Relaxed structures: Sr2Ca3LaTe6

One point defect at a time was put into Sr2Ca3LaTe6: La-on-Sr antisite; Te vacancy (next to 3 Ca and 3 Sr). The perfect cell has 36 atoms. Its lattice was held, and the atoms relaxed.

A neutral La-on-Sr antisite in Sr2Ca3LaTe6 (C2/m), 36-atom cell, relaxed in r2SCAN:
36
Lattice="2.0991 -4.582 -8.9665 -10.016 -6.8731 0.0055 -10.016 6.8731 0.0055" pbc="T T T"
Te -4.828 -2.288 -8.154
Te -4.83 -6.876 -8.149
Te -14.794 -4.58 -8.123
Sr -1.598 -2.289 -7.477
Sr -11.612 -0.003 -7.474
La -11.543 -4.586 -7.391
Te -8.354 -4.577 -6.798
Te -8.384 -9.166 -6.744
Te -8.382 0.001 -6.748
Ca -5.29 -4.582 -5.976
Ca -15.286 -2.286 -5.971
Ca -5.268 -0.006 -5.977
Te -12.193 -6.864 -5.155
Te -12.192 -2.302 -5.159
Te -2.146 -4.582 -5.147
La -8.995 -6.81 -4.519
La -8.994 -2.35 -4.515
La -8.965 2.291 -4.479
Te -5.774 -2.297 -3.806
Te -15.791 0.004 -3.803
Te -5.773 2.293 -3.802
Ca -12.657 -4.573 -2.968
Ca -2.654 -2.291 -2.978
Ca -12.669 -0.008 -2.984
Te -9.56 -4.584 -2.196
Te -9.556 -0.007 -2.234
Te -9.555 4.59 -2.229
Sr -6.324 -4.587 -1.483
Sr -16.341 -2.276 -1.474
Sr -6.328 -0.01 -1.483
Te -13.105 -2.257 -0.773
Te -3.074 0 -0.811
Te -13.104 2.254 -0.773
Ca -10.017 -2.287 0.004
Ca -20.008 0 0.01
Ca -10.014 2.288 -0.004

A neutral La-on-Sr antisite in Sr2Ca3LaTe6 (C2/m), 36-atom cell, relaxed in PBEsol:
36
Lattice="2.0628 -4.5169 -8.827 -9.8614 -6.7753 0.0009 -9.8614 6.7753 0.0009" pbc="T T T"
Ca -17.635 -4.517 -8.824
Te -4.763 -6.778 -8.022
Te -14.57 -4.515 -8.005
Te -4.762 -2.256 -8.025
Sr -1.576 -2.259 -7.361
Sr -11.435 -0.001 -7.365
La -11.385 -4.521 -7.306
Te -8.241 -4.513 -6.684
Te -8.254 -9.034 -6.644
Te -8.253 0 -6.648
Ca -5.206 -4.517 -5.885
Ca -15.052 -2.254 -5.883
Ca -5.188 -0.005 -5.884
Te -11.999 -6.76 -5.083
Te -2.118 -4.517 -5.068
Te -11.998 -2.275 -5.089
La -8.849 -6.734 -4.442
La -8.848 -2.296 -4.439
La -8.828 2.258 -4.414
Te -5.687 -2.262 -3.751
Te -15.549 0.002 -3.751
Te -5.683 2.26 -3.748
Ca -12.469 -4.506 -2.927
Ca -2.618 -2.259 -2.935
Ca -12.477 -0.009 -2.949
Te -9.415 -4.518 -2.175
Te -9.411 -0.007 -2.199
Te -9.412 4.525 -2.197
Sr -6.229 -4.519 -1.464
Sr -16.091 -2.249 -1.46
Sr -6.228 -0.006 -1.46
Te -12.902 -2.225 -0.768
Te -3.022 0 -0.802
Te -12.902 2.221 -0.77
Ca -9.861 -2.257 -0.001
Ca -9.858 2.257 -0.009

A neutral Te vacancy (next to 3 Ca and 3 Sr) in Sr2Ca3LaTe6 (C2/m), 36-atom cell, relaxed in r2SCAN:
35
Lattice="2.0991 -4.582 -8.9665 -10.016 -6.8731 0.0055 -10.016 6.8731 0.0055" pbc="T T T"
Ca -17.888 -4.581 -8.953
Te -4.833 -6.885 -8.149
Te -4.835 -2.277 -8.138
Sr -11.671 -4.583 -7.493
Sr -1.586 -2.292 -7.482
Sr -11.6 0.002 -7.477
Te -8.36 -9.175 -6.752
Te -8.416 -4.583 -6.755
Te -8.358 0.012 -6.751
Ca -5.286 -4.583 -5.976
Ca -15.273 -2.325 -6.002
Ca -5.264 0.028 -5.982
Te -12.172 -6.869 -5.156
Te -2.152 -4.582 -5.159
Te -12.167 -2.295 -5.16
La -8.965 -6.875 -4.482
La -8.96 -2.29 -4.481
La -8.967 2.292 -4.475
Te -5.773 -2.299 -3.794
Te -15.783 -0.019 -3.813
Te -5.77 2.316 -3.797
Ca -12.661 -4.58 -2.979
Ca -2.651 -2.292 -2.986
Ca -12.661 -0.001 -2.984
Te -9.549 -4.583 -2.211
Te -9.548 0 -2.209
Te -9.551 4.584 -2.208
Sr -6.312 0.004 -1.477
Sr -6.336 -4.634 -1.443
Sr -16.356 -2.238 -1.423
Te -13.104 -2.288 -0.811
Te -3.055 0.001 -0.811
Te -13.104 2.287 -0.811
Ca -10.016 -2.289 0.003
Ca -10.017 2.289 0.004

A neutral Te vacancy (next to 3 Ca and 3 Sr) in Sr2Ca3LaTe6 (C2/m), 36-atom cell, relaxed in PBEsol:
35
Lattice="2.0628 -4.5169 -8.827 -9.8614 -6.7753 0.0009 -9.8614 6.7753 0.0009" pbc="T T T"
Ca -17.609 -4.515 -8.821
Te -4.764 -6.787 -8.025
Te -4.767 -2.245 -8.009
Sr -11.493 -4.518 -7.385
Sr -1.565 -2.26 -7.368
Sr -11.425 0.002 -7.368
Te -8.294 -4.518 -6.653
Te -8.235 -9.043 -6.647
Te -8.233 0.011 -6.648
Ca -5.208 -4.519 -5.886
Ca -15.036 -2.298 -5.921
Ca -5.184 0.032 -5.887
Te -11.985 -6.772 -5.081
Te -2.123 -4.517 -5.08
Te -11.981 -2.262 -5.085
La -8.83 -6.777 -4.415
La -8.826 -2.257 -4.415
La -8.834 2.258 -4.409
Te -15.54 -0.026 -3.767
Te -5.687 -2.265 -3.739
Te -5.687 2.289 -3.733
Ca -12.47 -4.515 -2.942
Ca -2.613 -2.259 -2.943
Ca -12.467 -0.001 -2.946
Te -9.406 -4.516 -2.185
Te -9.402 -0.001 -2.179
Te -9.408 4.518 -2.18
Sr -6.212 0.005 -1.453
Sr -6.237 -4.566 -1.431
Sr -16.105 -2.207 -1.405
Te -12.9 -2.256 -0.807
Te -2.997 0.002 -0.8
Te -12.9 2.254 -0.807
Ca -9.861 -2.258 0
Ca -9.862 2.256 0
